Relaxed structures: Pt3Cu8

In Pt3Cu8, one Pt atom in 9 (next to 11 Cu and 1 Pt) was replaced by Al, Fe or Co. All runs used one cell of 33 atoms, in which the atoms and the lattice relaxed.

Al substituting for Pt (next to 11 Cu and 1 Pt) in Pt3Cu8 (C2/m), 1 in 9, relaxed in r2SCAN:
33
Lattice="4.1098 -5.5447 0.0057 -4.1098 -5.5447 -0.0057 2.5377 0 -9.096" pbc="T T T"
Cu 0.064 -7.395 -8.284
Cu 4.183 -5.545 -8.259
Cu 0.064 -3.694 -8.284
Cu 1.7 -5.545 -7.458
Cu 1.707 -9.247 -7.446
Cu 1.707 -1.843 -7.446
Cu 3.35 -7.382 -6.623
Cu -0.777 -5.545 -6.631
Cu 3.35 -3.707 -6.623
Pt 0.862 -7.391 -5.832
Pt 0.862 -3.698 -5.832
Pt 4.99 -5.545 -5.737
Cu 2.514 -5.545 -4.952
Cu 2.523 -9.233 -4.942
Cu 2.523 -1.856 -4.942
Cu 0.014 -9.228 -4.12
Cu -0.011 -5.545 -4.125
Cu 0.014 -1.862 -4.12
Pt 1.674 -7.4 -3.255
Al -2.461 -5.545 -3.338
Pt 1.674 -3.689 -3.255
Cu -0.826 -7.349 -2.482
Cu 3.341 -5.545 -2.49
Cu -0.826 -3.741 -2.482
Cu 0.84 -9.256 -1.66
Cu 0.84 -1.834 -1.66
Cu 0.843 -5.545 -1.642
Cu -1.642 -5.545 -0.879
Cu 2.48 -7.396 -0.813
Cu 2.48 -3.693 -0.813
Pt 0.001 -7.388 -0.002
Pt -4.103 -5.545 -0.019
Pt 0.001 -3.702 -0.002

Al substituting for Pt (next to 11 Cu and 1 Pt) in Pt3Cu8 (C2/m), 1 in 9, relaxed in PBEsol:
33
Lattice="4.0946 -5.5181 0.0072 -4.0946 -5.5181 -0.0072 2.5249 0 -9.0517" pbc="T T T"
Cu 0.061 -7.36 -8.244
Cu 4.165 -5.518 -8.22
Cu 0.061 -3.677 -8.244
Cu 1.699 -9.202 -7.41
Cu 1.691 -5.518 -7.42
Cu 1.699 -1.834 -7.41
Cu 3.337 -7.347 -6.591
Cu -0.775 -5.518 -6.599
Cu 3.337 -3.689 -6.591
Pt 0.86 -7.356 -5.802
Pt 0.86 -3.68 -5.802
Pt 4.97 -5.518 -5.712
Cu 2.512 -9.189 -4.921
Cu 2.505 -5.518 -4.929
Cu 2.512 -1.847 -4.921
Cu 0.009 -9.184 -4.102
Cu -0.011 -5.518 -4.107
Cu 0.009 -1.852 -4.102
Al -2.453 -5.518 -3.318
Pt 1.663 -7.364 -3.242
Pt 1.663 -3.672 -3.242
Cu -0.823 -7.32 -2.469
Cu 3.322 -5.518 -2.475
Cu -0.823 -3.717 -2.469
Cu 0.836 -9.209 -1.65
Cu 0.838 -5.518 -1.634
Cu 0.836 -1.827 -1.65
Cu -1.636 -5.518 -0.869
Cu 2.47 -7.36 -0.808
Cu 2.47 -3.676 -0.808
Pt 0.001 -7.352 -0.001
Pt -4.088 -5.518 -0.021
Pt 0.001 -3.684 -0.001

Fe substituting for Pt (next to 11 Cu and 1 Pt) in Pt3Cu8 (C2/m), 1 in 9, spin-polarized, relaxed in r2SCAN:
33
Lattice="4.0957 -5.5589 -0.0044 -4.0957 -5.5589 0.0044 2.5513 0 -9.0947" pbc="T T T"
Cu 0.079 -7.416 -8.279
Cu 4.188 -5.559 -8.268
Cu 0.079 -3.702 -8.279
Cu 1.709 -5.559 -7.451
Cu 1.722 -9.269 -7.441
Cu 1.722 -1.849 -7.441
Cu 3.356 -7.397 -6.627
Cu -0.751 -5.559 -6.62
Cu 3.356 -3.721 -6.627
Pt 0.877 -7.414 -5.829
Pt 4.993 -5.559 -5.76
Pt 0.877 -3.704 -5.829
Cu 2.529 -9.265 -4.939
Cu 2.525 -5.559 -4.948
Cu 2.529 -1.852 -4.939
Cu 0.032 -9.264 -4.114
Cu 0.014 -5.559 -4.128
Cu 0.032 -1.853 -4.114
Pt 1.677 -7.421 -3.255
Fe -2.442 -5.559 -3.318
Pt 1.677 -3.697 -3.255
Cu -0.816 -7.374 -2.483
Cu 3.322 -5.559 -2.487
Cu -0.816 -3.744 -2.483
Cu 0.835 -9.281 -1.663
Cu 0.832 -5.559 -1.652
Cu 0.835 -1.836 -1.663
Cu -1.64 -5.559 -0.878
Cu 2.471 -7.415 -0.815
Cu 2.471 -3.703 -0.815
Pt -0.005 -7.401 -0.004
Pt -4.089 -5.559 -0.009
Pt -0.005 -3.717 -0.004

Fe substituting for Pt (next to 11 Cu and 1 Pt) in Pt3Cu8 (C2/m), 1 in 9, spin-polarized, relaxed in PBEsol:
33
Lattice="4.0716 -5.5344 -0.0035 -4.0716 -5.5344 0.0035 2.5343 0 -9.0463" pbc="T T T"
Cu 0.079 -7.384 -8.238
Cu 4.162 -5.534 -8.221
Cu 0.079 -3.685 -8.238
Cu 1.71 -9.228 -7.399
Cu 1.696 -5.534 -7.413
Cu 1.71 -1.841 -7.399
Cu 3.333 -7.364 -6.589
Cu -0.749 -5.534 -6.588
Cu 3.333 -3.705 -6.589
Pt 0.866 -7.379 -5.795
Pt 0.866 -3.689 -5.795
Pt 4.963 -5.534 -5.725
Cu 2.505 -9.225 -4.907
Cu 2.505 -5.534 -4.926
Cu 2.505 -1.844 -4.907
Cu 0.037 -9.226 -4.091
Cu -0.008 -5.534 -4.102
Cu 0.037 -1.842 -4.091
Fe -2.426 -5.534 -3.299
Pt 1.663 -7.378 -3.24
Pt 1.663 -3.691 -3.24
Cu -0.819 -7.34 -2.472
Cu 3.32 -5.534 -2.482
Cu -0.819 -3.728 -2.472
Cu 0.837 -9.244 -1.66
Cu 0.837 -1.825 -1.66
Cu 0.832 -5.534 -1.637
Cu -1.628 -5.534 -0.872
Cu 2.462 -7.381 -0.812
Cu 2.462 -3.688 -0.812
Pt -0.002 -7.371 -0.006
Pt -4.065 -5.534 -0.008
Pt -0.002 -3.698 -0.006

Co substituting for Pt (next to 11 Cu and 1 Pt) in Pt3Cu8 (C2/m), 1 in 9, spin-polarized, relaxed in r2SCAN:
33
Lattice="4.0895 -5.554 0.0005 -4.0895 -5.554 -0.0005 2.5366 0 -9.0936" pbc="T T T"
Cu 0.072 -7.409 -8.281
Cu 4.171 -5.554 -8.262
Cu 0.072 -3.7 -8.281
Cu 1.696 -5.554 -7.455
Cu 1.707 -9.26 -7.44
Cu 1.707 -1.848 -7.44
Cu 3.336 -7.395 -6.623
Cu -0.767 -5.554 -6.622
Cu 3.336 -3.713 -6.623
Pt 0.86 -7.404 -5.825
Pt 4.967 -5.554 -5.766
Pt 0.86 -3.704 -5.825
Cu 2.51 -5.554 -4.95
Cu 2.506 -9.264 -4.931
Cu 2.506 -1.844 -4.931
Cu 0.033 -9.263 -4.116
Cu -0.011 -5.554 -4.122
Cu 0.033 -1.845 -4.116
Pt 1.67 -7.409 -3.258
Co -2.43 -5.554 -3.3
Pt 1.67 -3.699 -3.258
Cu -0.82 -7.372 -2.482
Cu 3.335 -5.554 -2.49
Cu -0.82 -3.736 -2.482
Cu 0.845 -9.275 -1.666
Cu 0.845 -1.833 -1.666
Cu 0.834 -5.554 -1.649
Cu -1.634 -5.554 -0.876
Cu 2.474 -7.405 -0.818
Cu 2.474 -3.703 -0.818
Pt 0.001 -7.399 -0.006
Pt -4.079 -5.554 -0.015
Pt 0.001 -3.709 -0.006

Co substituting for Pt (next to 11 Cu and 1 Pt) in Pt3Cu8 (C2/m), 1 in 9, spin-polarized, relaxed in PBEsol:
33
Lattice="4.0626 -5.5366 -0.0036 -4.0626 -5.5366 0.0036 2.529 0 -9.0346" pbc="T T T"
Cu 0.081 -7.387 -8.231
Cu 4.153 -5.537 -8.205
Cu 0.081 -3.686 -8.231
Cu 1.706 -9.231 -7.386
Cu 1.69 -5.537 -7.409
Cu 1.706 -1.842 -7.386
Cu 3.322 -7.367 -6.578
Cu -0.749 -5.537 -6.578
Cu 3.322 -3.706 -6.578
Pt 0.858 -7.381 -5.785
Pt 0.858 -3.692 -5.785
Pt 4.952 -5.537 -5.715
Cu 2.492 -9.233 -4.893
Cu 2.495 -5.537 -4.923
Cu 2.492 -1.841 -4.893
Cu 0.043 -9.237 -4.083
Cu -0.023 -5.537 -4.091
Cu 0.043 -1.836 -4.083
Co -2.417 -5.537 -3.286
Pt 1.659 -7.375 -3.237
Pt 1.659 -3.698 -3.237
Cu -0.822 -7.341 -2.471
Cu 3.325 -5.537 -2.482
Cu -0.822 -3.732 -2.471
Cu 0.842 -9.253 -1.666
Cu 0.842 -1.82 -1.666
Cu 0.835 -5.537 -1.633
Cu -1.624 -5.537 -0.878
Cu 2.461 -7.382 -0.814
Cu 2.461 -3.691 -0.814
Pt 0.002 -7.377 -0.01
Pt -4.054 -5.537 -0.006
Pt 0.002 -3.696 -0.01
